Tetragonal Sc3TiPt2 from first principles

Sc3TiPt2 was derived from Sc3ZrPd2 (P4/mmm) by replacing Pd by Ni, then replacing Zr by Ti, then replacing Ni by Pt.

Structure relaxed by PBEsol in our DFT code. Relaxed separately: the hybrid HSE06 (our DFT code), the machine-learned potential MACE-MPA-0 and r2SCAN (VASP).

Computing times, on virtual CPUs of a shared AMD EPYC server
Method | k-points | One run
PBEsol (our DFT code) | 11×11×4 | 25 s on 1 CPU
r2SCAN (VASP) | 11×11×4 | not given
TM (VASP) | 11×11×4 | not given
HSE06 (our DFT code) | 10×10×4 | 44 s on 6 CPUs
MACE-MPA-0 | n/a | under 1 s on 1 CPU
One run is the wall time to compute the 6-atom cell from scratch, at fixed geometry with those k-points, plus any analysis of its bands, orbitals and charges, which differs between methods.

A machine-learned potential finds that this structure, once disturbed, distorts and gains at least 16 meV per atom. HSE06 tends to make a metal's bands too wide and its moments too large, so a GGA is often nearer to measurement. The density of states is a broadened average over interpolated bands, and can be 20% or more from the value at the Fermi level itself.

The crystal is tetragonal (P4/mmm). Its primitive cell in JSON:
{"lattice_angstrom": [[3.295, 0.0, 0.0], [0.0, 3.295, 0.0], [0.0, 0.0, 9.9757]], "species": ["Sc", "Sc", "Sc", "Ti", "Pt", "Pt"], "fractional": [[0.0, 0.0, 0.0], [0.0, 0.0, 0.3147], [0.0, 0.0, 0.6853], [0.5, 0.5, 0.5], [0.5, 0.5, 0.1556], [0.5, 0.5, 0.8444]]}

Method | Formation energy (eV/atom) | Volume per atom (Å³) | Bulk modulus (GPa) | Density of states within 0.4 eV of E_F (states/eV per atom)
PBEsol | −0.770 | 18.05 | n/a | 0.97
HSE06 | −0.868 | 18.61 | n/a | 0.66
MACE-MPA-0 | −0.780 | 18.46 | 108 | n/a
r2SCAN | −0.843 | 18.65 | n/a | 0.87

It has no band gap in PBEsol, and the states at the Fermi level are mainly Sc d and Ti d. It has none in HSE06 either.

At 0 K, MACE-MPA-0 finds it unstable, with imaginary vibration in a supercell of 24 atoms (down to 118i cm⁻¹).